Relaxed structures: MgSc2O4

In MgSc2O4, every Sc atom was replaced by Al, La or Lu. Each began in the structure of MgSc2O4, and the atoms and the lattice relaxed within its symmetry.

MgAl2O4 (I4/mmm), unstable to distortion according to a learned potential, relaxed in PBEsol (VASP):
{"group": "I4/mmm", "cell": {"a": 3.707, "c": 10.07}, "sites": [["Al", "4e", 0, 0, 0.3645], ["Mg", "2a", 0, 0, 0], ["O", "4c", 0, 0.5, 0], ["O", "4e", 0, 0, 0.1967]]}

MgLa2O4 (I4/mmm), unstable to distortion according to a learned potential, relaxed in PBEsol (VASP):
{"group": "I4/mmm", "cell": {"a": 3.873, "c": 12.416}, "sites": [["La", "4e", 0, 0, 0.3632], ["Mg", "2a", 0, 0, 0], ["O", "4c", 0, 0.5, 0], ["O", "4e", 0, 0, 0.1776]]}

MgLu2O4 (I4/mmm), unstable to distortion according to a learned potential, relaxed in PBEsol (VASP):
{"group": "I4/mmm", "cell": {"a": 3.731, "c": 11.489}, "sites": [["Lu", "4e", 0, 0, 0.3647], ["Mg", "2a", 0, 0, 0], ["O", "4c", 0, 0.5, 0], ["O", "4e", 0, 0, 0.1822]]}

MgLu2O4 (I4/mmm), held on the lattice of MgSc2O4, relaxed in PBEsol (VASP):
{"group": "I4/mmm", "cell": {"a": 3.73, "c": 10.812}, "sites": [["Lu", "4e", 0, 0, 0.3664], ["Mg", "2a", 0, 0, 0], ["O", "4c", 0, 0.5, 0], ["O", "4e", 0, 0, 0.181]]}
